Relaxed structures: YSc2AlN4

In YSc2AlN4, every Sc atom was replaced by Ga or In. Each began in the structure of YSc2AlN4, and the atoms and the lattice relaxed within its symmetry.

YSc2AlN4 (P2/m), relaxed in LDA (VASP):
{"group": "P2/m", "cell": {"a": 5.464, "b": 3.157, "c": 5.501, "beta": 109.89}, "sites": [["Al", "1a", 0, 0, 0], ["N", "2m", 0.2388, 0, 0.7382], ["N", "2n", 0.2305, 0.5, 0.2414], ["Sc", "1f", 0, 0.5, 0.5], ["Sc", "1g", 0.5, 0, 0.5], ["Y", "1e", 0.5, 0.5, 0]]}

YSc2AlN4 (P2/m), relaxed in r2SCAN+rVV10 (VASP):
{"group": "P2/m", "cell": {"a": 5.532, "b": 3.193, "c": 5.563, "beta": 109.85}, "sites": [["Al", "1a", 0, 0, 0], ["N", "2m", 0.2388, 0, 0.7393], ["N", "2n", 0.2296, 0.5, 0.2401], ["Sc", "1f", 0, 0.5, 0.5], ["Sc", "1g", 0.5, 0, 0.5], ["Y", "1e", 0.5, 0.5, 0]]}

YGa2AlN4 (P2/m), unstable to distortion according to a learned potential, relaxed in LDA (VASP):
{"group": "P2/m", "cell": {"a": 5.221, "b": 3.121, "c": 5.296, "beta": 107.72}, "sites": [["Al", "1a", 0, 0, 0], ["Ga", "1e", 0.5, 0.5, 0], ["Ga", "1g", 0.5, 0, 0.5], ["N", "2m", 0.2752, 0, 0.7606], ["N", "2n", 0.242, 0.5, 0.2145], ["Y", "1f", 0, 0.5, 0.5]]}

YGa2AlN4 (P2/m), unstable to distortion according to a learned potential, relaxed in r2SCAN+rVV10 (VASP):
{"group": "P2/m", "cell": {"a": 5.274, "b": 3.139, "c": 5.339, "beta": 107.87}, "sites": [["Al", "1a", 0, 0, 0], ["Ga", "1e", 0.5, 0.5, 0], ["Ga", "1g", 0.5, 0, 0.5], ["N", "2m", 0.2753, 0, 0.7619], ["N", "2n", 0.2419, 0.5, 0.2149], ["Y", "1f", 0, 0.5, 0.5]]}

YIn2AlN4 (P2/m), unstable to distortion according to a learned potential, relaxed in LDA (VASP):
{"group": "P2/m", "cell": {"a": 5.52, "b": 3.261, "c": 5.564, "beta": 109.4}, "sites": [["Al", "1a", 0, 0, 0], ["In", "1e", 0.5, 0.5, 0], ["In", "1g", 0.5, 0, 0.5], ["N", "2m", 0.2322, 0, 0.774], ["N", "2n", 0.2426, 0.5, 0.2341], ["Y", "1f", 0, 0.5, 0.5]]}

YIn2AlN4 (P2/m), unstable to distortion according to a learned potential, relaxed in r2SCAN+rVV10 (VASP):
{"group": "P2/m", "cell": {"a": 5.574, "b": 3.287, "c": 5.608, "beta": 109.26}, "sites": [["Al", "1a", 0, 0, 0], ["In", "1e", 0.5, 0.5, 0], ["In", "1g", 0.5, 0, 0.5], ["N", "2m", 0.2321, 0, 0.7755], ["N", "2n", 0.2436, 0.5, 0.2349], ["Y", "1f", 0, 0.5, 0.5]]}

YGa2AlN4 (P2/m), held on the lattice of YSc2AlN4, relaxed in LDA (VASP):
{"group": "P2/m", "cell": {"a": 5.464, "b": 3.157, "c": 5.501, "beta": 109.89}, "sites": [["Al", "1a", 0, 0, 0], ["Ga", "1f", 0, 0.5, 0.5], ["Ga", "1g", 0.5, 0, 0.5], ["N", "2m", 0.2511, 0, 0.7089], ["N", "2n", 0.2068, 0.5, 0.2281], ["Y", "1e", 0.5, 0.5, 0]]}

YGa2AlN4 (P2/m), held on the lattice of YSc2AlN4, relaxed in r2SCAN+rVV10 (VASP):
{"group": "P2/m", "cell": {"a": 5.531, "b": 3.193, "c": 5.563, "beta": 109.85}, "sites": [["Al", "1a", 0, 0, 0], ["Ga", "1f", 0, 0.5, 0.5], ["Ga", "1g", 0.5, 0, 0.5], ["N", "2m", 0.2521, 0, 0.7074], ["N", "2n", 0.2047, 0.5, 0.226], ["Y", "1e", 0.5, 0.5, 0]]}
